Relaxed structures: InBi

One point defect at a time was put into InBi: Bi vacancy; In-on-Bi antisite; H interstitial. The perfect cell has 24 atoms. Its lattice was held, and the atoms relaxed.

InBi (I4/m), relaxed in r2SCAN (our DFT code):
{"group": "I4/m", "cell": {"a": 12.161, "c": 3.282}, "sites": [["Bi", "8h", 0.1271, 0.8644, 0], ["In", "8h", 0.1123, 0.6193, 0.5]]}

InBi (I4/m), relaxed in PBEsol (our DFT code):
{"group": "I4/m", "cell": {"a": 12.012, "c": 3.256}, "sites": [["Bi", "8h", 0.1208, 0.8569, 0], ["In", "8h", 0.1108, 0.3801, 0]]}

InBi (I4/m), relaxed in LDA (CP2K):
{"group": "I4/m", "cell": {"a": 11.924, "c": 3.228}, "sites": [["Bi", "8h", 0.1277, 0.1368, 0], ["In", "8h", 0.1119, 0.3813, 0.5]]}

A neutral Bi vacancy in InBi (I4/m), 24-atom cell, relaxed in r2SCAN (our DFT code):
23
Lattice="0 0 9.8467 6.0803 6.0803 4.9233 -6.0803 6.0803 4.9233" pbc="T T T"
Bi 1.284 1.603 3.282
Bi -4.288 4.434 4.923
In 1.488 4.517 4.921
In -1.299 4.779 6.538
Bi 1.52 1.545 6.559
In 1.236 7.376 6.566
Bi -4.343 4.489 8.206
In 1.483 4.581 8.206
In -1.753 7.588 8.206
In 1.236 7.376 9.846
Bi -1.427 10.566 9.84
Bi 1.52 1.545 9.852
In -1.299 4.779 9.873
Bi -4.288 4.434 11.489
In 1.488 4.517 11.49
In -1.423 7.747 11.533
Bi 4.382 7.682 11.599
In -1.315 4.941 13.129
In 1.383 7.348 13.129
Bi -1.459 10.547 13.129
In -1.423 7.747 14.725
Bi 4.382 7.682 14.659
Bi -1.427 10.566 16.418

A neutral Bi vacancy in InBi (I4/m), 24-atom cell, relaxed in PBEsol (our DFT code):
23
Lattice="0 0 9.7671 6.006 6.006 4.8836 -6.006 6.006 4.8836" pbc="T T T"
Bi 0.766 1.588 3.256
Bi -4.058 4.332 4.887
In 1.621 4.425 4.895
Bi 1.43 1.483 6.488
In -1.204 4.842 6.49
In 1.237 7.229 6.528
Bi -4.241 4.36 8.139
In 1.509 4.37 8.139
Bi 4.616 4.849 8.139
In -2.033 7.533 8.139
Bi 1.43 1.483 9.79
In -1.204 4.842 9.788
In 1.237 7.229 9.75
Bi -1.289 10.453 9.773
Bi -4.058 4.332 11.392
In 1.621 4.425 11.383
Bi 4.197 7.639 11.47
In -1.452 7.725 11.452
In -1.118 4.533 13.023
In 1.252 7.204 13.023
Bi 4.197 7.639 14.576
In -1.452 7.725 14.594
Bi -1.289 10.453 16.273

A neutral In-on-Bi antisite in InBi (I4/m), 24-atom cell, relaxed in r2SCAN (our DFT code):
24
Lattice="0 0 9.8467 6.0803 6.0803 4.9233 -6.0803 6.0803 4.9233" pbc="T T T"
Bi 1.521 1.703 3.282
Bi -4.425 4.54 4.927
In 1.36 4.655 4.921
Bi 1.548 1.668 6.561
In -1.444 4.715 6.572
In 1.491 7.451 6.581
Bi -4.458 4.572 8.206
In 1.359 4.621 8.206
In -1.431 7.542 8.206
In 4.408 7.571 8.206
Bi 1.548 1.668 9.85
In -1.444 4.715 9.839
In 1.491 7.451 9.83
Bi -1.539 10.504 9.847
Bi -4.425 4.54 11.484
In 1.36 4.655 11.49
In -1.344 7.511 11.504
Bi 4.429 7.632 11.494
In -1.439 4.579 13.129
In 1.458 7.472 13.129
Bi -1.573 10.519 13.129
In -1.344 7.511 14.754
Bi 4.429 7.632 14.764
Bi -1.539 10.504 16.411

A neutral In-on-Bi antisite in InBi (I4/m), 24-atom cell, relaxed in PBEsol (our DFT code):
24
Lattice="0 0 9.7671 6.006 6.006 4.8836 -6.006 6.006 4.8836" pbc="T T T"
Bi 1.431 1.782 3.256
Bi -4.296 4.564 4.882
In 1.42 4.712 4.881
Bi 1.475 1.749 6.51
In -1.346 4.563 6.521
In 1.382 7.459 6.528
Bi -4.335 4.615 8.139
In 1.411 4.681 8.139
In -1.479 7.352 8.139
In 4.252 7.37 8.139
Bi 1.475 1.749 9.768
In -1.346 4.563 9.758
In 1.382 7.459 9.751
Bi -1.46 10.284 9.767
Bi -4.296 4.564 11.396
In 1.42 4.712 11.398
In -1.395 7.297 11.412
Bi 4.311 7.458 11.401
In -1.335 4.405 13.023
In 1.366 7.493 13.023
Bi -1.493 10.275 13.023
In -1.395 7.297 14.634
Bi 4.311 7.458 14.644
Bi -1.46 10.284 16.279

A neutral H interstitial in InBi (I4/m), 24-atom cell, relaxed in r2SCAN (our DFT code):
25
Lattice="0 0 9.8467 6.0803 6.0803 4.9233 -6.0803 6.0803 4.9233" pbc="T T T"
Bi 1.551 1.778 3.348
Bi -4.433 4.467 4.987
In 1.361 4.538 5.114
In -1.503 4.659 6.607
In 1.461 7.378 6.653
In 1.318 4.508 8.271
Bi -4.461 4.657 8.271
In -1.378 7.461 8.271
Bi 4.401 7.58 8.271
In -1.503 4.659 9.936
In 1.461 7.378 9.89
Bi -1.564 10.454 9.917
In 1.361 4.538 11.428
In -1.312 7.497 11.546
Bi -4.433 4.467 11.555
Bi -4.493 7.617 11.582
Bi 4.444 7.579 11.559
In -1.472 4.645 13.195
H 1.553 5.672 13.195
In 1.473 7.667 13.195
Bi -1.572 10.484 13.195
In -1.312 7.497 14.843
Bi -4.493 7.617 14.807
Bi 4.444 7.579 14.83
Bi -1.564 10.454 16.473

A neutral H interstitial in InBi (I4/m), 24-atom cell, relaxed in PBEsol (our DFT code):
25
Lattice="0 0 9.7671 6.006 6.006 4.8836 -6.006 6.006 4.8836" pbc="T T T"
Bi 1.445 1.806 3.321
Bi -4.287 4.444 4.948
In 1.434 4.547 5.084
Bi 1.483 1.573 6.597
In -1.392 4.549 6.57
In 1.339 7.335 6.592
In 1.385 4.511 8.204
Bi -4.324 4.655 8.204
In -1.452 7.327 8.204
Bi 4.261 7.44 8.204
Bi 1.483 1.573 9.812
In -1.392 4.549 9.839
In 1.339 7.335 9.816
Bi -1.467 10.276 9.833
In 1.434 4.547 11.325
Bi -4.287 4.444 11.46
In -1.392 7.333 11.457
Bi 4.303 7.443 11.465
In -1.335 4.532 13.088
H 1.6 5.631 13.088
In 1.34 7.626 13.088
Bi -1.484 10.298 13.088
In -1.392 7.333 14.719
Bi 4.303 7.443 14.711
Bi -1.467 10.276 16.343

A neutral H interstitial in InBi (I4/m), 24-atom cell, relaxed in LDA (CP2K):
25
Lattice="0 0 9.6843 5.9621 5.9621 4.8421 -5.9621 5.9621 4.8421" pbc="T T T"
Bi 1.529 1.763 3.293
Bi -4.349 4.377 4.903
In 1.309 4.473 5.04
In -1.484 4.563 6.512
In 1.434 7.237 6.538
In 1.285 4.442 8.135
Bi -4.377 4.585 8.135
In -1.337 7.303 8.135
Bi 4.318 7.429 8.135
In 1.434 7.237 9.732
In -1.484 4.563 9.758
Bi -1.546 10.231 9.751
In 1.309 4.473 11.229
Bi -4.349 4.377 11.367
In -1.278 7.322 11.363
Bi 4.355 7.425 11.367
Bi -4.396 7.492 11.386
In -1.428 4.555 12.977
H 1.568 5.563 12.977
In 1.45 7.537 12.977
Bi -1.556 10.252 12.977
In -1.278 7.322 14.591
Bi 4.355 7.425 14.587
Bi -4.396 7.492 14.568
Bi -1.546 10.231 16.203
